CrNi2Rh (P4/mmm)

This crystal was built from CrRh3 (Pm-3m) by replacing 66.7% of the Rh by Ni in an ordered pattern.

Structure relaxed by r2SCAN in the program VASP. Also run on that structure: PBEsol+SOC (VASP). Relaxed separately: PBEsol (VASP) and the machine-learned potential PET-OMat-S.

Computing times, on virtual CPUs of a shared Intel Xeon server
Method | k-points | One run
r2SCAN (VASP) | 11×11×11 | not given
PBEsol (VASP) | 11×11×11 | not given
PBEsol+SOC (VASP) | 11×11×11 | not given
revTPSS (VASP) | 11×11×11 | not given
TM (VASP) | 11×11×11 | not given
PET-OMat-S | n/a | under 1 s on 1 CPU
PBEsol+DMFT (w2dynamics) | 16×16×16 | 18 min on 8 CPUs
One run is the wall time to compute the 4-atom cell from scratch, at fixed geometry with those k-points, plus any analysis of its bands, orbitals and charges, which differs between methods. DMFT's k-points and times are for primitive cells, which can have fewer atoms, and one run covers its bands and all the iterations of its loop.

r2SCAN tends to overstate a metal's moments. The Fermi velocity is from interpolated bands, which at times puts it 10 to 20% too low. The density of states is a broadened average over interpolated bands, and can be 20% or more from the value at the Fermi level itself. The spins were started parallel, and another order may lie lower.

Property | Method and value
Spin moment per atom (μB) | PBEsol gives 0.36, PBEsol+SOC gives 0.36
Volume per atom (Å³) | PBEsol gives 11.50, PET-OMat-S gives 11.98
Bulk modulus (GPa) | PET-OMat-S gives 193
Density of states at E_F (states/eV per atom) | PBEsol gives 1.23, PBEsol+SOC gives 1.30
Mean Fermi velocity (10⁵ m/s) | PBEsol gives 2.4

r2SCAN in the program GPAW has no result, as it didn't converge within the allowed steps. Dynamical mean-field theory (PBEsol+DMFT in w2dynamics; U = 4.5 eV and J = 0.7 eV on Cr d; U = 8.5 eV and J = 0.93 eV on Ni d; U = 4.5 eV and J = 0.67 eV on Rh d) describes the paramagnet at 600 K. Such results depend on U and J. The paramagnet is a metal whose carriers scatter strongly off the large moments of Cr, so no mass enhancement is given. It has unscreened d moments of up to 2.3 μB.

At 0 K, PET-OMat-S finds no imaginary vibration in a supercell of 32 atoms.

The crystal is tetragonal (P4/mmm). Its primitive cell in POSCAR format:
CrNi2Rh
1.0
3.6175 0 0
0 3.6175 0
0 0 3.6627
Cr Ni Rh
1 2 1
Direct
0 0 0
0 0.5 0.5
0.5 0 0.5
0.5 0.5 0